Relaxed structures: Sr2MgAu4Ge3

In Sr2MgAu4Ge3, one Ge atom in 9 (4-fold site) was replaced by Ga, In or Sn. All runs used one cell of 30 atoms, in which the atoms and the lattice relaxed.

Sr2MgAu4Ge3 (C222), relaxed in r2SCAN:
{"group": "C222", "cell": {"a": 6.304, "b": 6.311, "c": 10.932}, "sites": [["Au", "2c", 0, 0.5, 0.5], ["Au", "2d", 0, 0, 0.5], ["Au", "4k", 0.25, 0.25, 0.8638], ["Ge", "2b", 0, 0.5, 0], ["Ge", "4k", 0.25, 0.25, 0.6305], ["Mg", "2a", 0, 0, 0], ["Sr", "4k", 0.25, 0.25, 0.2614]]}

Sr2MgAu4Ge3 (C222), relaxed in PBEsol:
{"group": "C222", "cell": {"a": 6.257, "b": 6.266, "c": 10.861}, "sites": [["Au", "2c", 0, 0.5, 0.5], ["Au", "2d", 0, 0, 0.5], ["Au", "4k", 0.25, 0.25, 0.8632], ["Ge", "2b", 0, 0.5, 0], ["Ge", "4k", 0.25, 0.25, 0.6302], ["Mg", "2a", 0, 0, 0], ["Sr", "4k", 0.25, 0.25, 0.261]]}

Sr2MgAu4Ge3 (C222), relaxed in r2SCAN+D3(BJ):
{"group": "C222", "cell": {"a": 6.251, "b": 6.261, "c": 10.892}, "sites": [["Au", "2c", 0, 0.5, 0.5], ["Au", "2d", 0, 0, 0.5], ["Au", "4k", 0.25, 0.25, 0.8636], ["Ge", "2b", 0, 0.5, 0], ["Ge", "4k", 0.25, 0.25, 0.6312], ["Mg", "2a", 0, 0, 0], ["Sr", "4k", 0.25, 0.25, 0.2606]]}

Ga substituting for Ge (4-fold site) in Sr2MgAu4Ge3 (C222), 1 in 9, relaxed in r2SCAN:
{"group": "C222", "cell": {"a": 6.315, "b": 18.977, "c": 10.902}, "sites": [["Au", "2c", 0, 0.5, 0.5], ["Au", "2d", 0, 0, 0.5], ["Au", "4h", 0, 0.1658, 0.5], ["Au", "4h", 0, 0.3338, 0.5], ["Au", "4k", 0.25, 0.25, 0.8628], ["Au", "8l", 0.2484, 0.0835, 0.134], ["Ga", "2a", 0, 0, 0], ["Ge", "4g", 0, 0.3323, 0], ["Ge", "4k", 0.25, 0.25, 0.6294], ["Ge", "8l", 0.2497, 0.417, 0.368], ["Mg", "2b", 0, 0.5, 0], ["Mg", "4g", 0, 0.1672, 0], ["Sr", "4k", 0.25, 0.25, 0.2623], ["Sr", "8l", 0.2497, 0.4166, 0.739]]}

Ga substituting for Ge (4-fold site) in Sr2MgAu4Ge3 (C222), 1 in 9, relaxed in PBEsol:
{"group": "C222", "cell": {"a": 6.263, "b": 18.833, "c": 10.844}, "sites": [["Au", "2c", 0, 0.5, 0.5], ["Au", "2d", 0, 0, 0.5], ["Au", "4h", 0, 0.1659, 0.5], ["Au", "4h", 0, 0.3337, 0.5], ["Au", "4k", 0.25, 0.25, 0.8624], ["Au", "8l", 0.249, 0.0836, 0.1353], ["Ga", "2a", 0, 0, 0], ["Ge", "4g", 0, 0.3326, 0], ["Ge", "4k", 0.25, 0.25, 0.6294], ["Ge", "8l", 0.2496, 0.4169, 0.3686], ["Mg", "2b", 0, 0.5, 0], ["Mg", "4g", 0, 0.1669, 0], ["Sr", "4k", 0.25, 0.25, 0.2617], ["Sr", "8l", 0.25, 0.4167, 0.7393]]}

Ga substituting for Ge (4-fold site) in Sr2MgAu4Ge3 (C222), 1 in 9, relaxed in r2SCAN+D3(BJ):
{"group": "C222", "cell": {"a": 6.261, "b": 18.833, "c": 10.86}, "sites": [["Au", "2c", 0, 0.5, 0.5], ["Au", "2d", 0, 0, 0.5], ["Au", "4h", 0, 0.1657, 0.5], ["Au", "4h", 0, 0.3338, 0.5], ["Au", "4k", 0.25, 0.25, 0.8624], ["Au", "8l", 0.2485, 0.0836, 0.1344], ["Ga", "2a", 0, 0, 0], ["Ge", "4g", 0, 0.3324, 0], ["Ge", "4k", 0.25, 0.25, 0.6299], ["Ge", "8l", 0.2497, 0.417, 0.3675], ["Mg", "2b", 0, 0.5, 0], ["Mg", "4g", 0, 0.1673, 0], ["Sr", "4k", 0.25, 0.25, 0.2616], ["Sr", "8l", 0.2498, 0.4166, 0.7398]]}

In substituting for Ge (4-fold site) in Sr2MgAu4Ge3 (C222), 1 in 9, relaxed in r2SCAN:
{"group": "C222", "cell": {"a": 6.341, "b": 19.051, "c": 10.957}, "sites": [["Au", "2c", 0, 0.5, 0.5], ["Au", "2d", 0, 0, 0.5], ["Au", "4h", 0, 0.1664, 0.5], ["Au", "4h", 0, 0.3331, 0.5], ["Au", "4k", 0.25, 0.25, 0.8616], ["Au", "8l", 0.2395, 0.4121, 0.1382], ["Ge", "4g", 0, 0.3307, 0], ["Ge", "4k", 0.25, 0.25, 0.6293], ["Ge", "8l", 0.2496, 0.4168, 0.37], ["In", "2a", 0, 0, 0], ["Mg", "2b", 0, 0.5, 0], ["Mg", "4g", 0, 0.1678, 0], ["Sr", "4k", 0.25, 0.25, 0.2637], ["Sr", "8l", 0.2499, 0.0838, 0.7354]]}

In substituting for Ge (4-fold site) in Sr2MgAu4Ge3 (C222), 1 in 9, relaxed in PBEsol:
{"group": "C222", "cell": {"a": 6.286, "b": 18.898, "c": 10.903}, "sites": [["Au", "2c", 0, 0.5, 0.5], ["Au", "2d", 0, 0, 0.5], ["Au", "4h", 0, 0.1667, 0.5], ["Au", "4h", 0, 0.333, 0.5], ["Au", "4k", 0.25, 0.25, 0.8615], ["Au", "8l", 0.2386, 0.4122, 0.1397], ["Ge", "4g", 0, 0.3309, 0], ["Ge", "4k", 0.25, 0.25, 0.6296], ["Ge", "8l", 0.2495, 0.4167, 0.3708], ["In", "2a", 0, 0, 0], ["Mg", "2b", 0, 0.5, 0], ["Mg", "4g", 0, 0.1671, 0], ["Sr", "4k", 0.25, 0.25, 0.2629], ["Sr", "8l", 0.2493, 0.0836, 0.7358]]}

In substituting for Ge (4-fold site) in Sr2MgAu4Ge3 (C222), 1 in 9, relaxed in r2SCAN+D3(BJ):
{"group": "C222", "cell": {"a": 6.286, "b": 18.902, "c": 10.919}, "sites": [["Au", "2c", 0, 0.5, 0.5], ["Au", "2d", 0, 0, 0.5], ["Au", "4h", 0, 0.1664, 0.5], ["Au", "4h", 0, 0.3331, 0.5], ["Au", "4k", 0.25, 0.25, 0.8612], ["Au", "8l", 0.2394, 0.4121, 0.1387], ["Ge", "4g", 0, 0.3307, 0], ["Ge", "4k", 0.25, 0.25, 0.6298], ["Ge", "8l", 0.2496, 0.4168, 0.3695], ["In", "2a", 0, 0, 0], ["Mg", "2b", 0, 0.5, 0], ["Mg", "4g", 0, 0.1678, 0], ["Sr", "4k", 0.25, 0.25, 0.2631], ["Sr", "8l", 0.2496, 0.0837, 0.7364]]}

Sn substituting for Ge (4-fold site) in Sr2MgAu4Ge3 (C222), 1 in 9, relaxed in r2SCAN:
{"group": "C222", "cell": {"a": 6.333, "b": 19.01, "c": 10.981}, "sites": [["Au", "2c", 0, 0.5, 0.5], ["Au", "2d", 0, 0, 0.5], ["Au", "4h", 0, 0.167, 0.5], ["Au", "4h", 0, 0.3329, 0.5], ["Au", "4k", 0.25, 0.25, 0.8622], ["Au", "8l", 0.2397, 0.4127, 0.1395], ["Ge", "4g", 0, 0.3316, 0], ["Ge", "4k", 0.25, 0.25, 0.6301], ["Ge", "8l", 0.2497, 0.4166, 0.3711], ["Mg", "2b", 0, 0.5, 0], ["Mg", "4g", 0, 0.1679, 0], ["Sn", "2a", 0, 0, 0], ["Sr", "4k", 0.25, 0.25, 0.2628], ["Sr", "8l", 0.25, 0.0838, 0.7354]]}

Sn substituting for Ge (4-fold site) in Sr2MgAu4Ge3 (C222), 1 in 9, relaxed in PBEsol:
{"group": "C222", "cell": {"a": 6.283, "b": 18.872, "c": 10.912}, "sites": [["Au", "2c", 0, 0.5, 0.5], ["Au", "2d", 0, 0, 0.5], ["Au", "4h", 0, 0.1672, 0.5], ["Au", "4h", 0, 0.3328, 0.5], ["Au", "4k", 0.25, 0.25, 0.8619], ["Au", "8l", 0.2391, 0.4127, 0.1405], ["Ge", "4g", 0, 0.3316, 0], ["Ge", "4k", 0.25, 0.25, 0.6301], ["Ge", "8l", 0.2498, 0.4165, 0.3717], ["Mg", "2b", 0, 0.5, 0], ["Mg", "4g", 0, 0.1675, 0], ["Sn", "2a", 0, 0, 0], ["Sr", "4k", 0.25, 0.25, 0.2622], ["Sr", "8l", 0.2496, 0.0837, 0.7358]]}

Sn substituting for Ge (4-fold site) in Sr2MgAu4Ge3 (C222), 1 in 9, relaxed in r2SCAN+D3(BJ):
{"group": "C222", "cell": {"a": 6.28, "b": 18.861, "c": 10.94}, "sites": [["Au", "2c", 0, 0.5, 0.5], ["Au", "2d", 0, 0, 0.5], ["Au", "4h", 0, 0.1671, 0.5], ["Au", "4h", 0, 0.3329, 0.5], ["Au", "4k", 0.25, 0.25, 0.8619], ["Au", "8l", 0.2396, 0.4127, 0.1398], ["Ge", "4g", 0, 0.3316, 0], ["Ge", "4k", 0.25, 0.25, 0.6307], ["Ge", "8l", 0.2498, 0.4166, 0.3706], ["Mg", "2b", 0, 0.5, 0], ["Mg", "4g", 0, 0.1679, 0], ["Sn", "2a", 0, 0, 0], ["Sr", "4k", 0.25, 0.25, 0.2621], ["Sr", "8l", 0.2497, 0.0837, 0.7362]]}
